Crystal record: CaAuMg3 (I4mm)

CaAuMg3 was built from CaAuZn3 (I4mm) by replacing Zn by Cd, then replacing Cd by Mg.

Method
Our DFT code relaxed the cell in r2SCAN, with our DFT code's soft PAW datasets, plane waves to 500 eV, Gaussian smearing of 0.1 eV. A copy was also relaxed with the hybrid HSE12+SOC (our DFT code), PBEsol (our DFT code) and the machine-learned potential MACE-MPA-0.

Computing times, on virtual CPUs of a shared AMD EPYC server
Method | k-points | One run
r2SCAN (our DFT code) | 10×10×10 | 1.7 min on 1 CPU
PBEsol (our DFT code) | 10×10×10 | 46 s on 1 CPU
LAK (VASP) | 10×10×10 | not given
HSE12+SOC (our DFT code) | 8×8×8 | 3.7 min on 16 CPUs
MACE-MPA-0 | n/a | under 1 s on 1 CPU
One run is the wall time to compute the 5-atom cell from scratch, at fixed geometry with those k-points, plus any analysis of its bands, orbitals and charges, which differs between methods.

r2SCAN: This metal's shear constants change too much with the k-mesh or smearing to give. HSE12+SOC tends to make a metal's bands too wide and its moments too large, so a GGA is often nearer to measurement. HSE12 is a refit of the screened hybrid HSE06, with more exact exchange. The density of states is a broadened average over interpolated bands, and can be 20% or more from the value at the Fermi level itself.

Properties
Property | r2SCAN | HSE12+SOC | PBEsol | MACE-MPA-0
Formation energy (eV/atom) | −0.333 | n/a | −0.316 | −0.328
Volume per atom (Å³) | 24.72 | 25.04 | 24.36 | 25.20
Bulk modulus (GPa) | n/a | n/a | n/a | 33
Density of states at E_F (states/eV per atom) | 0.54 | 0.45 | 0.57 | n/a
Highest phonon at Γ (cm⁻¹) | n/a | n/a | 270 | 243

It has no band gap in r2SCAN. It has none in HSE12+SOC either. Local-orbital PBEsol in the program CP2K has no result, as it failed a test of convergence.

Stability
At 0 K, MACE-MPA-0 finds no imaginary vibration in a supercell of 20 atoms.

Structure
{"space_group": "I4mm (No. 107)", "abc_angstrom": [4.322, 4.322, 13.237], "angles": [90, 90, 90], "sites": [["Ca", "2a", 0, 0, 0.0216], ["Mg", "2a", 0, 0, 0.4014], ["Mg", "4b", 0, 0.5, 0.2347], ["Au", "2a", 0, 0, 0.603]]}